Orthorhombic Na4AgF3Br2 from first principles

The starting structure is that of NaF (Fm-3m), with 2/5 of the F replaced by Br and 1/5 of the Na replaced by Ag in one ordered arrangement.

Structure relaxed by PBEsol in a DFT program. Also run on that structure: the hybrid PBE0+D4. Relaxed separately: the machine-learned potential PET-MAD-S 1.6+D3(BJ).

A machine-learned potential finds that this structure, once disturbed, distorts and gains at least 11 meV per atom. The formation energy's elemental references include the Br2 molecule.

The crystal is orthorhombic (Immm). Its primitive cell in fractional coordinates:
a, b, c = 3.593, 5.468, 9.844 Å; α, β, γ = 106.13°, 100.51°, 90°
F 0.5872 0.0872 0.1744
F 0 0.5 0
F 0.4128 0.9128 0.8256
Na 0.8271 0.8271 0.6543
Na 0.1729 0.1729 0.3457
Na 0.5795 0.5795 0.1589
Na 0.4205 0.4205 0.8411
Br 0.8039 0.3039 0.6078
Br 0.1961 0.6961 0.3922
Ag 0 0 0

Property | Method and value
Band gap (eV) | PBEsol gives 1.56, PBE0+D4 gives 3.70
Formation energy (eV/atom) | PBEsol gives −1.829, PET-MAD-S 1.6+D3(BJ) gives −2.113
Volume per atom (Å³) | PBEsol gives 18.24, PET-MAD-S 1.6+D3(BJ) gives 17.82
Harmonic-mean electron mass (m_e) | PBEsol gives 0.510
Mean electronic permittivity | PBEsol gives 2.82

In PBEsol the gap is direct; the valence edge is mainly Br p.

At 0 K, PBEsol finds it unstable, with imaginary vibration at the zone centre (down to 97i cm⁻¹).

Computing times, on virtual CPUs of a shared Intel Xeon (Granite Rapids) server
Method | k-points | One run
PBEsol | 7×7×7 | 83 s on 1 CPU
r2SCAN | 7×7×7 | 62 s on 1 CPU
PBE0+D4 | 4×4×4 | 2.7 min on 2 CPUs
PET-MAD-S 1.6+D3(BJ) | n/a | under 1 s on 1 CPU
One run is the wall time to compute the 10-atom cell from scratch, at fixed geometry with those k-points, plus any analysis of its bands, orbitals and charges, which differs between methods.